Relaxed structures: TaMo3S4Te4

In TaMo3S4Te4, one Te atom in 8 (site 3 of 4) was replaced by Sb, I or Bi. All runs used one cell of 24 atoms, in which the atoms and the lattice relaxed.

Sb substituting for Te (site 3 of 4) in TaMo3S4Te4 (Pm), 1 in 8, relaxed in r2SCAN+rVV10:
24
Lattice="0 6.6918 0 -5.843 3.3459 -0.0154 0.0371 3.3459 13.7168" pbc="T T T"
Te -1.926 1.673 1.786
Te -4.825 3.345 1.773
Te -1.925 5.019 1.785
Te -4.825 6.693 1.773
Mo -0.943 3.346 3.671
Mo -3.864 5.019 3.675
Mo -0.943 6.692 3.671
Mo -3.864 8.365 3.682
S -1.918 5.019 5.137
S -4.853 6.686 5.126
S -1.914 8.365 5.139
S -4.853 10.044 5.126
Sb -3.932 5.019 8.113
Te -3.907 8.365 8.191
S -0.968 3.36 8.746
S -0.968 6.678 8.746
Ta -1.99 8.365 10.145
Ta -1.966 5.019 10.2
Mo -4.839 6.634 10.175
Mo -4.839 10.096 10.175
S -3.901 8.365 11.607
S -3.903 11.711 11.666
Te -0.902 6.708 12.154
Te -0.902 10.021 12.154

Sb substituting for Te (site 3 of 4) in TaMo3S4Te4 (Pm), 1 in 8, relaxed in rVV10:
24
Lattice="0 6.7919 0 -5.921 3.3959 -0.0175 0.0425 3.3959 13.7592" pbc="T T T"
Te -1.961 1.698 1.766
Te -4.897 3.395 1.751
Te -1.961 5.094 1.766
Te -4.897 6.793 1.751
Mo -0.966 3.396 3.688
Mo -3.926 5.094 3.691
Mo -0.966 6.792 3.688
Mo -3.925 8.49 3.699
S -1.954 5.094 5.171
S -4.928 6.786 5.158
S -1.948 8.49 5.172
S -4.928 10.194 5.158
Sb -3.974 5.094 8.096
Te -3.941 8.49 8.191
S -0.965 3.409 8.76
S -0.965 6.779 8.76
Ta -1.988 5.094 10.223
Mo -4.885 6.736 10.208
Ta -1.997 8.49 10.178
Mo -4.885 10.243 10.208
S -3.934 8.49 11.662
S -3.94 11.886 11.721
Te -0.904 6.804 12.216
Te -0.904 10.176 12.216

I substituting for Te (site 3 of 4) in TaMo3S4Te4 (Pm), 1 in 8, relaxed in r2SCAN+rVV10:
24
Lattice="0 6.8025 0 -5.8311 3.4012 -0.0208 0.0503 3.4012 13.596" pbc="T T T"
Te -4.802 3.401 1.74
Te -4.802 6.802 1.74
Te -1.909 1.701 1.754
Te -1.909 5.102 1.756
Mo -0.937 3.4 3.63
Mo -3.853 5.102 3.638
Mo -0.937 6.804 3.63
Mo -3.851 8.503 3.638
S -1.899 5.102 5.09
S -4.835 6.804 5.076
S -1.901 8.503 5.092
S -4.835 10.202 5.076
I -3.912 5.102 8.113
Te -3.91 8.503 8.154
S -0.953 3.399 8.66
S -0.953 6.804 8.66
Ta -1.915 5.102 10.099
Mo -4.85 6.815 10.073
Ta -1.931 8.503 10.093
Mo -4.85 10.191 10.073
S -3.9 8.503 11.526
S -3.882 11.904 11.504
Te -0.921 6.799 12.043
Te -0.921 10.207 12.043

I substituting for Te (site 3 of 4) in TaMo3S4Te4 (Pm), 1 in 8, relaxed in rVV10:
24
Lattice="0 6.9002 0 -5.9112 3.4501 -0.024 0.0582 3.4501 13.6391" pbc="T T T"
Te -1.942 1.725 1.74
Te -4.872 3.45 1.723
Te -1.942 5.175 1.743
Te -4.872 6.9 1.723
Mo -0.956 3.449 3.652
Mo -3.912 5.175 3.66
Mo -0.956 6.902 3.652
Mo -3.911 8.625 3.659
S -1.931 5.175 5.128
S -4.909 6.903 5.112
S -1.933 8.625 5.131
S -4.909 10.348 5.112
I -3.952 5.175 8.105
Te -3.95 8.625 8.141
S -0.952 3.449 8.667
S -0.952 6.902 8.667
Ta -1.927 5.175 10.123
Mo -4.902 6.916 10.1
Ta -1.948 8.625 10.117
Mo -4.902 10.334 10.1
S -3.921 12.075 11.547
S -3.938 8.625 11.573
Te -0.923 6.898 12.103
Te -0.923 10.353 12.103

Bi substituting for Te (site 3 of 4) in TaMo3S4Te4 (Pm), 1 in 8, relaxed in r2SCAN+rVV10:
24
Lattice="0 6.6939 0 -5.8256 3.347 -0.029 0.0686 3.347 13.8062" pbc="T T T"
Te -1.917 1.673 1.776
Te -4.808 3.346 1.759
Te -1.918 5.02 1.778
Te -4.808 6.695 1.759
Mo -0.944 3.345 3.666
Mo -3.857 5.02 3.667
Mo -0.944 6.696 3.666
Mo -3.853 8.367 3.672
S -1.916 5.02 5.133
S -4.846 6.692 5.118
S -1.913 8.367 5.137
S -4.846 10.043 5.118
Bi -3.897 5.02 8.044
Te -3.843 8.367 8.267
S -0.931 3.357 8.848
S -0.931 6.684 8.848
Ta -1.934 5.02 10.311
Mo -4.781 6.645 10.267
Ta -1.959 8.367 10.255
Mo -4.781 10.09 10.267
S -3.866 8.367 11.713
S -3.863 11.714 11.763
Te -0.864 6.706 12.247
Te -0.864 10.029 12.247

Bi substituting for Te (site 3 of 4) in TaMo3S4Te4 (Pm), 1 in 8, relaxed in rVV10:
24
Lattice="0 6.7944 0 -5.9066 3.3972 -0.0327 0.0781 3.3972 13.8504" pbc="T T T"
Te -4.881 3.396 1.739
Te -4.881 6.796 1.739
Te -1.952 1.699 1.759
Te -1.953 5.096 1.761
Mo -0.965 3.395 3.685
Mo -3.92 5.096 3.682
Mo -0.965 6.797 3.685
Mo -3.915 8.493 3.69
S -4.922 6.792 5.15
S -4.922 10.194 5.15
S -1.951 5.096 5.167
S -1.947 8.493 5.172
Bi -3.936 5.096 8.021
Te -3.876 8.493 8.267
S -0.923 3.404 8.864
S -0.923 6.788 8.864
Ta -1.954 5.096 10.333
Mo -4.83 6.747 10.301
Ta -1.962 8.493 10.287
Mo -4.83 10.24 10.301
S -3.901 8.493 11.763
S -3.899 11.89 11.816
Te -0.867 6.802 12.31
Te -0.867 10.184 12.31
